Monoclinic Cs2Ge2BrCl5 from first principles

Cs2Ge2BrCl5 was built from CsPbBr3 (Cmcm) by replacing 83.3% of the Br by Cl in an ordered pattern, then replacing Pb by Ge.

Method
The geometry is from r2SCAN (our DFT code, 500 eV cutoff) under symmetry constraints. Single-point runs followed with G0W0@HSE06 (VASP).

Computing times, on virtual CPUs of a shared AMD EPYC server
Method | k-points | One run
r2SCAN (our DFT code) | 6×6×3 | 1.7 min on 1 CPU
r2SCAN+rVV10 (our DFT code) | 6×6×3 | 57 s on 1 CPU
TASK (GPAW) | 6×6×3 | not given
HSE06 (our DFT code) | 4×4×1 | 68 s on 1 CPU
r2SCANh+SOC (our DFT code) | 4×4×1 | 3.2 min on 4 CPUs
G0W0@HSE06 (VASP) | 3×3×1 | not given
evGW0@r2SCAN (VASP) | 3×3×1 | not given
One run is the wall time to compute the 10-atom cell from scratch, at fixed geometry with those k-points, plus any analysis of its bands, orbitals and charges, which differs between methods.

A machine-learned potential finds that this structure, once disturbed, distorts and gains at least 29 meV per atom. The G0W0@HSE06 k-mesh misses a band edge, which was reached by a step of 0.13 eV along the r2SCAN bands. The formation energy's elemental references include the Br2 molecule.

Properties
Band gap (eV): r2SCAN gives 2.99, G0W0@HSE06 gives 4.74
Formation energy (eV/atom): r2SCAN gives −1.443
Volume per atom (Å³): r2SCAN gives 31.85
Harmonic-mean electron mass (m_e): r2SCAN gives 0.869

In r2SCAN the gap is indirect; the valence edge is mainly Cl p, Br p and Ge s; the conduction edge is mainly Ge p. The self-consistent evGW0@r2SCAN in the program VASP gives a band gap of 4.66 eV. Local-orbital LDA in the program CP2K disagrees on the volume per atom, giving 28.38 Å³.

Stability
At 0 K, r2SCAN finds it unstable, with imaginary vibration at the zone centre (down to 119i cm⁻¹).

Structure
The crystal is monoclinic (Cm). Its primitive cell in JSON:
{"lattice_angstrom": [[-0.0286, 2.0583, -6.9469], [0.0286, 2.0583, 6.9469], [11.1357, 0.0, 0.0443]], "species": ["Cl", "Cl", "Cl", "Cl", "Cl", "Br", "Cs", "Cs", "Ge", "Ge"], "fractional": [[0.0442, 0.9558, 0.2154], [0.956, 0.044, 0.7167], [0.3585, 0.6415, 0.4755], [0.3802, 0.6198, 0.0427], [0.635, 0.365, 0.9736], [0.6244, 0.3756, 0.5381], [0.7568, 0.2432, 0.2504], [0.2508, 0.7492, 0.7621], [0.0085, 0.9915, 0.0132], [0.9857, 0.0143, 0.5124]]}